La4YBiO6 (C2/m)

This crystal was modelled from La2YO3 (P-3m1) by replacing 50% of the Y by Bi in an ordered pattern.

How was it computed?
The geometry is from PBEsol (our DFT code, 420 eV cutoff) under symmetry constraints. Single-point runs followed with MS-PBEl (VASP).

Computing times, on virtual CPUs of a shared AMD EPYC server
Method | k-points | One run
PBEsol (our DFT code) | 12×12×12 | 2 min on 4 CPUs
MS-PBEl (VASP) | 12×12×12 | not given
One run is the wall time to compute the 12-atom cell from scratch, at fixed geometry with those k-points, plus any analysis of its bands, orbitals and charges, which differs between methods.

An atom moved by 1.0 Å as the cell relaxed, so its bonds may not be those that it was built with. A machine-learned potential finds that this structure, once disturbed, distorts and gains at least 26 meV per atom. MS-PBEl is a meta-GGA “made simple”, meant for molecules on metals. The density of states is a broadened average over interpolated bands, and can be 20% or more from the value at the Fermi level itself. The k-mesh alone changes the proportions of a cell here by 4.2%, so axial ratios and single lattice constants are uncertain by about that much.

What does the calculation predict?
Formation energy (eV/atom): PBEsol gives −2.688
Volume per atom (Å³): PBEsol gives 17.55
Density of states within 0.4 eV of E_F (states/eV per atom): PBEsol gives 0.41, MS-PBEl gives 0.36

It has no band gap in PBEsol. r2SCAN in our DFT code has no result, as its relaxation didn't settle in 14 steps. The hybrid HSE06 in our DFT code has no result, as its relaxation didn't settle in 14 steps.

What is known of its stability?
At 0 K, PBEsol finds it unstable, with imaginary vibration at the zone centre (down to 121i cm⁻¹).

Where are the atoms?
Monoclinic, C2/m (No. 12), with a = 18.077 Å, b = 3.658 Å, c = 6.778 Å, β = 110.0°
O 4i (0.2439, 0, 0.199), 4i (0.6060, 0, 0.384), 4i (0.0847, 0, 0.676)
Bi 2a (0, 0, 0)
Y 2d (0, 1/2, 1/2)
La 4i (0.1735, 0, 0.514), 4i (0.3473, 0, 0.012)